Relaxed structures: Na2AgBi3S6

One point defect at a time was put into Na2AgBi3S6: Ag-on-Na antisite; Bi-on-Na antisite; Bi vacancy (site 1 of 2). The perfect cell has 24 atoms. Its lattice was held, and the atoms relaxed.

A neutral Ag-on-Na antisite in Na2AgBi3S6 (P-1), 24-atom cell, relaxed in PBE:
24
Lattice="-1.5377 7.9557 0.0004 -1.5251 -4.4208 6.7331 10.679 0.0007 0.0026" pbc="T T T"
S 8.43 1.655 0.462
S 7.666 5.584 0.482
Na 6.865 -0.724 1.134
Na 6.091 3.23 1.131
S 4.469 0.868 1.747
S 3.704 4.847 1.742
Bi 2.219 2.497 2.262
Bi 1.451 6.463 2.263
S 0.634 0.129 2.774
S -0.137 4.106 2.799
Ag 9.139 1.76 3.344
Ag 8.345 5.747 3.338
S 7.716 -0.553 3.952
S 6.95 3.368 3.954
Bi 6.131 -2.936 4.484
Bi 5.366 1.04 4.486
S 3.861 -1.385 5.017
S 3.084 2.707 5.018
Ag 2.332 -3.671 5.643
Na 1.518 0.293 5.591
S 0.054 -2.107 6.245
S -0.725 1.984 6.251
Bi -2.268 -0.435 6.732
Bi -3.026 3.538 6.715

A neutral Bi-on-Na antisite in Na2AgBi3S6 (P-1), 24-atom cell, relaxed in PBE:
24
Lattice="-1.5377 7.9557 0.0004 -1.5251 -4.4208 6.7331 10.679 0.0007 0.0026" pbc="T T T"
Bi 10.654 0.002 0.031
S 8.427 1.625 0.511
S 7.628 5.614 0.476
Na 6.867 -0.742 1.154
Na 6.102 3.26 1.154
S 4.486 0.877 1.653
S 3.728 4.861 1.782
Bi 2.999 -1.483 2.263
Bi 2.215 2.498 2.262
S 0.64 0.129 2.767
S -0.097 4.121 2.849
Ag 9.137 1.752 3.314
Ag 8.323 5.743 3.28
S 6.965 3.391 3.947
S 7.752 -0.583 3.97
Bi 4.647 5.014 4.447
Bi 5.438 1.064 4.484
S 3.857 -1.365 5.014
S 3.071 2.687 5.019
Bi 2.315 -3.684 5.616
Na 1.526 0.292 5.594
S 0.008 -2.061 6.267
S -0.756 1.923 6.259
Bi 8.356 -0.463 6.724

A neutral Bi vacancy (site 1 of 2) in Na2AgBi3S6 (P-1), 24-atom cell, spin-polarized, relaxed in PBE:
23
Lattice="-1.5377 7.9557 0.0004 -1.5251 -4.4208 6.7331 10.679 0.0007 0.0026" pbc="T T T"
S 7.55 5.558 0.319
S 8.509 1.632 1.051
Na 6.904 -0.757 1.209
Na 6.123 3.324 1.224
S 4.445 1.118 1.627
S 3.555 4.854 1.606
Bi 3.095 -1.486 2.323
Bi 2.335 2.61 2.316
S 0.353 0.04 2.825
S -0.066 4.434 2.867
Ag -0.694 -2.226 3.409
Ag 9.141 1.697 3.419
S 7.403 3.427 3.845
S 7.799 -1.161 4.079
Bi 5.23 1.074 4.474
S 3.817 -1.174 4.815
S 3.22 2.613 5
Na 1.508 0.329 5.546
Na 2.337 -3.646 5.591
S -0.955 1.871 5.849
S -0.037 -2.105 6.393
Bi 8.339 -0.545 6.608
Bi 7.555 3.552 6.695
